Relaxed structures: MgCd2S3

Biaxial strain was applied to MgCd2S3 in the (10-10) plane. Positive strain is tensile. The atoms and the rest of the lattice relaxed, so that the only stress is the imposed one.

MgCd2S3 (P63mc), -1% biaxial strain in the (10-10) plane, relaxed in PBE (VASP):
{"group": "Cmc2_1", "cell": {"a": 4.108, "b": 7.262, "c": 19.981}, "sites": [["Cd", "4a", 0, 0.3334, 0.4975], ["Cd", "4a", 0, 0.3335, 0.169], ["Mg", "4a", 0, 0.3331, 0.8314], ["S", "4a", 0, 0.3361, 0.2972], ["S", "4a", 0, 0.3362, 0.6257], ["S", "4a", 0, 0.3364, 0.9543]]}

MgCd2S3 (P63mc), -1% biaxial strain in the (10-10) plane, relaxed in LDA (CP2K):
{"group": "Cmc2_1", "cell": {"a": 4.04, "b": 7.146, "c": 19.593}, "sites": [["Cd", "4a", 0, 0.3337, 0.4976], ["Cd", "4a", 0, 0.3339, 0.1682], ["Mg", "4a", 0, 0.3299, 0.8316], ["S", "4a", 0, 0.3359, 0.6256], ["S", "4a", 0, 0.3362, 0.9559], ["S", "4a", 0, 0.3393, 0.296]]}

MgCd2S3 (P63mc), +1% biaxial strain in the (10-10) plane, relaxed in PBE (VASP):
{"group": "Cmc2_1", "cell": {"a": 4.191, "b": 7.112, "c": 20.385}, "sites": [["Cd", "4a", 0, 0.3331, 0.1696], ["Cd", "4a", 0, 0.3332, 0.4983], ["Mg", "4a", 0, 0.3335, 0.8321], ["S", "4a", 0, 0.3303, 0.9538], ["S", "4a", 0, 0.3304, 0.625], ["S", "4a", 0, 0.3306, 0.2962]]}

MgCd2S3 (P63mc), +1% biaxial strain in the (10-10) plane, relaxed in LDA (CP2K):
{"group": "Cmc2_1", "cell": {"a": 4.121, "b": 6.988, "c": 19.989}, "sites": [["Cd", "4a", 0, 0.3328, 0.3311], ["Cd", "4a", 0, 0.3332, 0.0013], ["Mg", "4a", 0, 0.3353, 0.668], ["S", "4a", 0, 0.3285, 0.205], ["S", "4a", 0, 0.3302, 0.5447], ["S", "4a", 0, 0.3306, 0.8749]]}

MgCd2S3 (P63mc), +2% biaxial strain in the (10-10) plane, relaxed in PBE (VASP):
{"group": "Cmc2_1", "cell": {"a": 4.232, "b": 7.039, "c": 20.587}, "sites": [["Cd", "4a", 0, 0.3329, 0.1698], ["Cd", "4a", 0, 0.333, 0.4987], ["Mg", "4a", 0, 0.3337, 0.8325], ["S", "4a", 0, 0.3274, 0.9536], ["S", "4a", 0, 0.3276, 0.6247], ["S", "4a", 0, 0.3278, 0.2958]]}

MgCd2S3 (P63mc), +2% biaxial strain in the (10-10) plane, relaxed in LDA (CP2K):
{"group": "Cmc2_1", "cell": {"a": 4.162, "b": 6.909, "c": 20.187}, "sites": [["Cd", "4a", 0, 0.3331, 0.3309], ["Cd", "4a", 0, 0.334, 0.001], ["Mg", "4a", 0, 0.3331, 0.6672], ["S", "4a", 0, 0.3259, 0.5449], ["S", "4a", 0, 0.3269, 0.8755], ["S", "4a", 0, 0.3275, 0.2056]]}

MgCd2S3 (P63mc), +2% biaxial strain in the (10-10) plane, other dimensions held, relaxed in PBE (VASP):
{"group": "Cmc2_1", "cell": {"a": 4.232, "b": 7.186, "c": 20.587}, "sites": [["Cd", "4a", 0, 0.3332, 0.4983], ["Cd", "4a", 0, 0.3333, 0.1693], ["Mg", "4a", 0, 0.3335, 0.8323], ["S", "4a", 0, 0.3306, 0.625], ["S", "4a", 0, 0.3306, 0.954], ["S", "4a", 0, 0.3308, 0.296]]}

MgCd2S3 (P63mc), +2% biaxial strain in the (10-10) plane, other dimensions held, relaxed in LDA (CP2K):
{"group": "Cmc2_1", "cell": {"a": 4.162, "b": 7.067, "c": 20.187}, "sites": [["Cd", "4a", 0, 0.333, 0.3314], ["Cd", "4a", 0, 0.3336, 0.0013], ["Mg", "4a", 0, 0.3337, 0.6679], ["S", "4a", 0, 0.3301, 0.5444], ["S", "4a", 0, 0.3303, 0.2053], ["S", "4a", 0, 0.3307, 0.8749]]}
